Relaxed structures: Ti4WMn5

In Ti4WMn5, every Ti atom was replaced by Sc, Zr or Hf. Each began in the structure of Ti4WMn5, and the atoms and the lattice relaxed within its symmetry.

Ti4WMn5 (P4/mmm), spin-polarized, relaxed in r2SCAN (doubtful):
{"group": "P4/mmm", "cell": {"a": 2.986, "c": 14.996}, "sites": [["Mn", "1d", 0.5, 0.5, 0.5], ["Mn", "2h", 0.5, 0.5, 0.0964], ["Mn", "2h", 0.5, 0.5, 0.2985], ["Ti", "2g", 0, 0, 0.198], ["Ti", "2g", 0, 0, 0.3962], ["W", "1a", 0, 0, 0]]}

Sc4WMn5 (P4/mmm), spin-polarized, unstable to distortion according to a learned potential, relaxed in r2SCAN (doubtful):
{"group": "P4/mmm", "cell": {"a": 3.205, "c": 17.685}, "sites": [["Mn", "1d", 0.5, 0.5, 0.5], ["Mn", "2h", 0.5, 0.5, 0.0771], ["Mn", "2h", 0.5, 0.5, 0.2915], ["Sc", "2g", 0, 0, 0.1876], ["Sc", "2g", 0, 0, 0.3958], ["W", "1a", 0, 0, 0]]}

Hf4WMn5 (P4/mmm), spin-polarized, relaxed in r2SCAN (doubtful):
{"group": "P4/mmm", "cell": {"a": 3.106, "c": 15.983}, "sites": [["Hf", "2g", 0, 0, 0.1924], ["Hf", "2g", 0, 0, 0.386], ["Mn", "1d", 0.5, 0.5, 0.5], ["Mn", "2h", 0.5, 0.5, 0.0881], ["Mn", "2h", 0.5, 0.5, 0.2923], ["W", "1a", 0, 0, 0]]}

Zr4WMn5 (P4/mmm), held on the lattice of Ti4WMn5, spin-polarized, relaxed in PBEsol:
{"group": "P4/mmm", "cell": {"a": 2.945, "c": 14.749}, "sites": [["Mn", "1d", 0.5, 0.5, 0.5], ["Mn", "2h", 0.5, 0.5, 0.0929], ["Mn", "2h", 0.5, 0.5, 0.2973], ["W", "1a", 0, 0, 0], ["Zr", "2g", 0, 0, 0.198], ["Zr", "2g", 0, 0, 0.3989]]}

Zr4WMn5 (P4/mmm), held on the lattice of Ti4WMn5, spin-polarized, relaxed in r2SCAN:
{"group": "P4/mmm", "cell": {"a": 2.986, "c": 15.001}, "sites": [["Mn", "1d", 0.5, 0.5, 0.5], ["Mn", "2h", 0.5, 0.5, 0.0915], ["Mn", "2h", 0.5, 0.5, 0.2969], ["W", "1a", 0, 0, 0], ["Zr", "2g", 0, 0, 0.1974], ["Zr", "2g", 0, 0, 0.3978]]}
